Relaxed structures: TaMoSe4

A uniaxial stress strained TaMoSe4 along [11-20]. Positive strain is tensile. The atoms and the rest of the lattice relaxed, so that the only stress is the imposed one.

TaMoSe4 (P-6m2), -0.8% uniaxial strain along [11-20], relaxed in rev-vdW-DF2 (Quantum ESPRESSO):
{"group": "Amm2", "cell": {"a": 12.986, "b": 3.348, "c": 5.862}, "sites": [["Mo", "2b", 0.5, 0, 0.3331], ["Se", "4c", 0.1315, 0, 0.3343], ["Se", "4c", 0.3729, 0, 0.6657], ["Ta", "2a", 0, 0, 0.6669]]}

TaMoSe4 (P-6m2), +0.8% uniaxial strain along [11-20], relaxed in rev-vdW-DF2 (Quantum ESPRESSO):
{"group": "Amm2", "cell": {"a": 12.956, "b": 3.402, "c": 5.836}, "sites": [["Mo", "2b", 0.5, 0, 0.6661], ["Se", "4c", 0.1312, 0, 0.6678], ["Se", "4c", 0.3731, 0, 0.3322], ["Ta", "2a", 0, 0, 0.3339]]}

TaMoSe4 (P-6m2), +1.6% uniaxial strain along [11-20], relaxed in rev-vdW-DF2 (Quantum ESPRESSO):
{"group": "Amm2", "cell": {"a": 12.943, "b": 3.429, "c": 5.821}, "sites": [["Mo", "2b", 0.5, 0, 0.6657], ["Se", "4c", 0.1311, 0, 0.669], ["Se", "4c", 0.3732, 0, 0.331], ["Ta", "2a", 0, 0, 0.3343]]}

TaMoSe4 (P-6m2), +1.6% uniaxial strain along [11-20], other dimensions held, relaxed in rev-vdW-DF2 (Quantum ESPRESSO):
{"group": "Amm2", "cell": {"a": 12.974, "b": 3.429, "c": 5.845}, "sites": [["Mo", "2b", 0.5, 0, 0.6662], ["Se", "4c", 0.1307, 0, 0.6682], ["Se", "4c", 0.3736, 0, 0.3318], ["Ta", "2a", 0, 0, 0.3338]]}
